Crystal record: Cu4Sn2SiGeO12 (R3)

Cu4Sn2SiGeO12 was built from Zn2SnGeO6 (R3; itself made from ZnSnO3 by substitution) by replacing 50% of the Ge by Si in an ordered pattern, then replacing Zn by Cu.

PBE: plane-wave DFT, gave the structure
MACE-MPA-0: machine-learned potential, relaxed for itself
r2SCAN+rVV10: meta-GGA DFT, relaxed for itself

Computing times, on virtual CPUs of a shared Intel Xeon (Granite Rapids) server
Method | k-points | One run
PBE | 4×4×4 | 2 min on 4 CPUs
r2SCAN+rVV10 | 4×4×4 | 90 s on 4 CPUs
MACE-MPA-0 | n/a | under 1 s on 1 CPU
One run is the wall time to compute the 20-atom cell from scratch, at fixed geometry with those k-points, plus any analysis of its bands, orbitals and charges, which differs between methods.

PBE often misses the gap of magnetic compounds like this one. The spins were started parallel, and another order may lie lower.

Property | Method and value
Formation energy (eV/atom) | PBE gives −1.175, MACE-MPA-0 gives −1.362, r2SCAN+rVV10 gives −1.472
Spin moment per atom (μB) | PBE gives 0.20, r2SCAN+rVV10 gives 0.20
Volume per atom (Å³) | PBE gives 10.43, MACE-MPA-0 gives 10.45, r2SCAN+rVV10 gives 9.94
Bulk modulus (GPa) | MACE-MPA-0 gives 186

It has no band gap in PBE.

At 0 K, MACE-MPA-0 finds no imaginary vibration in a supercell of 80 atoms.

Trigonal, R3 (No. 146, hexagonal axes), with a = 5.133 Å, c = 27.436 Å
O 9b (0.3199, 0.2832, 0.2810), 9b (0.0061, 0.6349, 0.1165), 9b (0.0075, 0.2853, 0.2045), 9b (0.3732, 0.0431, 0.0349)
Cu 3a (0, 0, 0.1455), 3a (0, 0, 0.6431), 3a (0, 0, 0.3990), 3a (0, 0, 0.8987)
Si 3a (0, 0, 0.2485)
Ge 3a (0, 0, 0.7488)
Sn 3a (0, 0, 0.9998), 3a (0, 0, 0.5032)

Si has 6 O at 1.79 to 1.88 Å; Cu has 6 O at 2.02 to 2.20 Å; Sn has 6 O at 2.05 to 2.20 Å.